Relaxed structures: Sr2ZnAsSb

In Sr2ZnAsSb, every Sr atom was replaced by Ca, Ba or Eu. Each began in the structure of Sr2ZnAsSb, and the atoms and the lattice relaxed within its symmetry.

Sr2ZnAsSb (Cmc21), relaxed in HSE06 (VASP):
{"group": "Cmc2_1", "cell": {"a": 4.439, "b": 18.611, "c": 7.343}, "sites": [["As", "4a", 0, 0.4284, 0.2037], ["Sb", "4a", 0, 0.1661, 0.2307], ["Sr", "4a", 0, 0.0127, 0.9811], ["Sr", "4a", 0, 0.194, 0.7308], ["Zn", "4a", 0, 0.3746, 0.8985]]}

Ca2ZnAsSb (Cmc21), relaxed in PBEsol (VASP):
{"group": "Cmc2_1", "cell": {"a": 4.342, "b": 16.73, "c": 6.834}, "sites": [["As", "4a", 0, 0.4381, 0.2229], ["Ca", "4a", 0, 0.017, 0.0048], ["Ca", "4a", 0, 0.1922, 0.7252], ["Sb", "4a", 0, 0.172, 0.242], ["Zn", "4a", 0, 0.4081, 0.8501]]}

Ca2ZnAsSb (Cmc21), relaxed in r2SCAN (VASP):
{"group": "Cmc2_1", "cell": {"a": 4.368, "b": 16.942, "c": 6.942}, "sites": [["As", "4a", 0, 0.4386, 0.2205], ["Ca", "4a", 0, 0.018, 0.0037], ["Ca", "4a", 0, 0.1922, 0.7235], ["Sb", "4a", 0, 0.1711, 0.2444], ["Zn", "4a", 0, 0.4077, 0.8529]]}

Ba2ZnAsSb (Cmc21), relaxed in PBEsol (VASP):
{"group": "Cmc2_1", "cell": {"a": 4.516, "b": 19.368, "c": 7.566}, "sites": [["As", "4a", 0, 0.4264, 0.1962], ["Ba", "4a", 0, 0.0162, 0.9812], ["Ba", "4a", 0, 0.1969, 0.7239], ["Sb", "4a", 0, 0.1639, 0.2443], ["Zn", "4a", 0, 0.3765, 0.8993]]}

Ba2ZnAsSb (Cmc21), relaxed in r2SCAN (VASP):
{"group": "Cmc2_1", "cell": {"a": 4.562, "b": 19.743, "c": 7.682}, "sites": [["As", "4a", 0, 0.4252, 0.308], ["Ba", "4a", 0, 0.0152, 0.5224], ["Ba", "4a", 0, 0.1966, 0.7715], ["Sb", "4a", 0, 0.163, 0.2551], ["Zn", "4a", 0, 0.3741, 0.598]]}

Ba2ZnAsSb (Cmc21), held on the lattice of Sr2ZnAsSb, relaxed in HSE06 (VASP):
{"group": "Cmc2_1", "cell": {"a": 4.439, "b": 18.609, "c": 7.342}, "sites": [["As", "4a", 0, 0.4292, 0.1991], ["Ba", "4a", 0, 0.0187, 0.9854], ["Ba", "4a", 0, 0.1962, 0.7283], ["Sb", "4a", 0, 0.1666, 0.2428], ["Zn", "4a", 0, 0.3816, 0.8892]]}

Ba2ZnAsSb (Cmc21), held on the lattice of Sr2ZnAsSb, relaxed in PBEsol (VASP):
{"group": "Cmc2_1", "cell": {"a": 4.401, "b": 18.322, "c": 7.234}, "sites": [["As", "4a", 0, 0.4314, 0.2013], ["Ba", "4a", 0, 0.0209, 0.9895], ["Ba", "4a", 0, 0.196, 0.726], ["Sb", "4a", 0, 0.168, 0.2472], ["Zn", "4a", 0, 0.3879, 0.8809]]}

Ba2ZnAsSb (Cmc21), held on the lattice of Sr2ZnAsSb, relaxed in r2SCAN (VASP):
{"group": "Cmc2_1", "cell": {"a": 4.431, "b": 18.621, "c": 7.334}, "sites": [["As", "4a", 0, 0.4284, 0.3023], ["Ba", "4a", 0, 0.0185, 0.5164], ["Ba", "4a", 0, 0.1966, 0.7698], ["Sb", "4a", 0, 0.1661, 0.2567], ["Zn", "4a", 0, 0.3811, 0.6099]]}
